Computed properties of Mg2Sn2Se3Te3 (Cm)

This crystal was built from Ca2Ge2Se3Te3 (Cm; itself made from Bi2Se3 by substitution) by replacing Ge by Sn, then replacing Ca by Mg.

How was it computed?
The geometry is from PBEsol (GPAW, 550 eV cutoff) under symmetry constraints.

Computing times, on virtual CPUs of a shared server
Method | k-points | One run
PBEsol (GPAW) | 6×4×6 | 3.1 min on 8 CPUs
One run is the wall time to compute the 10-atom cell from scratch, at fixed geometry with those k-points, plus any analysis of its bands, orbitals and charges, which differs between methods.

The cell's proportions changed by 70% as it relaxed. The density of states is a broadened average over interpolated bands, and can be 20% or more from the value at the Fermi level itself.

Where are the atoms?
The crystal is monoclinic (Cm). Its primitive cell in POSCAR format:
Mg2Sn2Se3Te3
1.0
0 3.878 0
1.0401 0 7.032
10.1508 -1.939 2.1499
Mg Sn Se Te
2 2 3 3
Direct
0.8911 0.4307 0.7823
0.0964 0.5653 0.1927
0.6048 0.0778 0.2095
0.395 0.946 0.7899
0.325 0.3294 0.65
0.173 0.1817 0.3459
0.8291 0.8319 0.6581
0.003 0.9856 0.0061
0.4978 0.4893 0.9955
0.6849 0.6623 0.3699

What does the calculation predict?
Formation energy (eV/atom): PBEsol gives −0.477
Volume per atom (Å³): PBEsol gives 26.81
Density of states at E_F (states/eV per atom): PBEsol gives 0.31

It has no band gap in PBEsol, and the states at the Fermi level are mainly Te p and Se p. Local-orbital PBE in the program SIESTA disagrees on the volume per atom, giving 29.50 Å³. Local-orbital PBE in the program CP2K has no result, as it relaxes the parent to another structure. The machine-learned potential MACE-MPA-0 has no result, as it relaxes the crystal to another structure.